Relaxed structures: InGaSb2

Films of InGaSb2 with (11-20) faces were cut to different thicknesses. Each has the bulk's composition, and bare surfaces. Indices refer to the conventional cell of the ordered crystal (R3m). On the cubic axes of the simpler crystal in which Ga and In aren't told apart, (11-20) is of the type {110}. The in-plane lattice was held at the bulk's, and all atoms relaxed.

The (11-20) surface of InGaSb2 (R3m), 4.4 Å film, relaxed in LDA (VASP):
8
Lattice="7.6861 0 0 -2.5486 7.2299 0 0 0 15.213" pbc="T T F"
Sb 6.115 0.988 6.102
Sb 1.178 4.715 6.308
In -1.086 3.439 7.333
Ga 1.508 7.125 7.282
Ga 2.783 3.51 7.931
In -2.36 7.054 7.88
Sb 2.453 1.1 8.905
Sb 4.841 4.603 9.111

The (11-20) surface of InGaSb2 (R3m), 6.6 Å film, relaxed in LDA (VASP):
12
Lattice="7.6861 0 0 -2.5486 7.2299 0 0 0 17.426" pbc="T T F"
Sb 6.334 0.792 6.149
Sb 1.433 4.573 6.323
In -1.069 3.459 6.892
Ga 1.504 7.104 7.033
In 7.396 0.2 8.713
Sb 2.427 1.102 8.713
Ga 2.305 3.805 8.713
Sb 4.851 4.609 8.713
Ga 1.504 7.104 10.393
In -1.069 3.459 10.534
Sb 1.433 4.573 11.103
Sb 6.334 0.792 11.277

The (11-20) surface of InGaSb2 (R3m), 8.9 Å film, relaxed in LDA (VASP):
16
Lattice="7.6861 0 0 -2.5486 7.2299 0 0 0 19.6389" pbc="T T F"
Sb 6.309 0.82 6.033
Sb 1.43 4.557 6.38
In -1.033 3.396 7.028
Ga 1.574 7.083 7.089
In 7.538 0.116 8.469
Ga 2.429 3.713 8.679
Sb 2.502 1.044 8.762
Sb 4.919 4.577 8.833
Sb 6.194 0.962 10.806
Sb 1.228 4.659 10.877
Ga 3.703 0.098 10.96
In 6.263 3.731 11.17
Ga 2.848 3.468 12.55
In -2.307 7.011 12.611
Sb 2.705 0.942 13.259
Sb 5.034 4.435 13.606
